Crystal record: Mn3Ni (I4/mmm)

This crystal was built from Fe3Ni (I4/mmm; itself made from Fe by substitution) by replacing Fe by Mn.

How was it computed?
The geometry is from PBEsol (VASP, 500 eV cutoff) under symmetry constraints. Single-point runs followed with all-electron WC (FLEUR). Values from the machine-learned potential MACE-MPA-0 follow a separate relaxation.

Computing times, on virtual CPUs of a shared AMD EPYC server
Method | k-points | One run
PBEsol (VASP) | 14×14×14 | not given
WC (FLEUR) | 14×14×14 | 33 min on 2 CPUs
MACE-MPA-0 | n/a | under 1 s on 1 CPU
One run is the wall time to compute the 4-atom cell from scratch, at fixed geometry with those k-points, plus any analysis of its bands, orbitals and charges, which differs between methods.

The formation energy's elemental references include antiferromagnetic fcc Mn. The Fermi velocity is from interpolated bands, which at times puts it 10 to 20% too low. The density of states is a broadened average over interpolated bands, and can be 20% or more from the value at the Fermi level itself. The spins were started parallel, and another order may lie lower. A review of the runs doubts the density of states and mean Fermi velocity from WC (FLEUR), as the run may have ended in a false, metastable or unconverged electronic or spin state.

Where are the atoms?
The crystal is tetragonal (I4/mmm). Its primitive cell in extended XYZ format, in Å:
4
Lattice="-1.7509 1.7509 3.4422 1.7509 -1.7509 3.4422 1.7509 1.7509 -3.4422" pbc="T T T"
Mn 0 0 3.442
Mn 1.751 0 1.721
Mn 0 1.751 1.721
Ni 0 0 0

What does the calculation predict?
Property | Method and value
Formation energy (eV/atom) | MACE-MPA-0 gives −0.040
Volume per atom (Å³) | MACE-MPA-0 gives 11.33
Bulk modulus (GPa) | MACE-MPA-0 gives 120
Density of states at E_F (states/eV per atom) | WC gives 1.30
Mean Fermi velocity (10⁵ m/s) | WC gives 2.7

What is known of its stability?
At 0 K, MACE-MPA-0 finds no imaginary vibration in a supercell of 32 atoms.